Computed properties of WTi3O8 (Cm)

The starting structure is that of TiO2 (I4_1/amd), with 1/4 of the Ti replaced by W in one ordered arrangement.

Structure relaxed by LDA in the program Quantum ESPRESSO. Relaxed separately: the machine-learned potential MACE-MPA-0 and r2SCAN (VASP).

Computing times, on virtual CPUs of a shared server
Method | k-points | One run
LDA (Quantum ESPRESSO) | 8×8×4 | 4.9 min on 8 CPUs
r2SCAN (VASP) | 8×8×4 | not given
MACE-MPA-0 | n/a | 1.1 s on 1 CPU
One run is the wall time to compute the 12-atom cell from scratch, at fixed geometry with those k-points, plus any analysis of its bands, orbitals and charges, which differs between methods.

The density of states is a broadened average over interpolated bands, and can be 20% or more from the value at the Fermi level itself.

Method | Formation energy (eV/atom) | Volume per atom (Å³) | Density of states within 0.4 eV of E_F (states/eV per atom)
LDA | −3.103 | 11.00 | 0.22
MACE-MPA-0 | n/a | 12.33 | n/a
r2SCAN | −2.962 | 11.43 | 0.21

It has no band gap in LDA, and the states at the Fermi level are mainly Ti d and W d. The tight-binding model GFN1-xTB has no result, as it failed a test of convergence.

At 0 K, MACE-MPA-0 finds it unstable, with imaginary vibration at the zone centre (down to 39i cm⁻¹).

The crystal is monoclinic, Cm (No. 8), with a = 9.779 Å, b = 3.901 Å, c = 7.493 Å, β = 112.5°. Its sites are O 2a (0.969, 0, 0.237), 2a (0.213, 0, 0.107), 2a (0.533, 0, 0.017), 2a (0.786, 0, 0.393), 2a (0.970, 0, 0.733), 2a (0.232, 0, 0.615), 2a (0.517, 0, 0.508), 2a (0.784, 0, 0.892); Ti 2a (0.002, 0, 0), 2a (0.740, 0, 0.121), 2a (0.736, 0, 0.618); W 2a (0.016, 0, 0.509).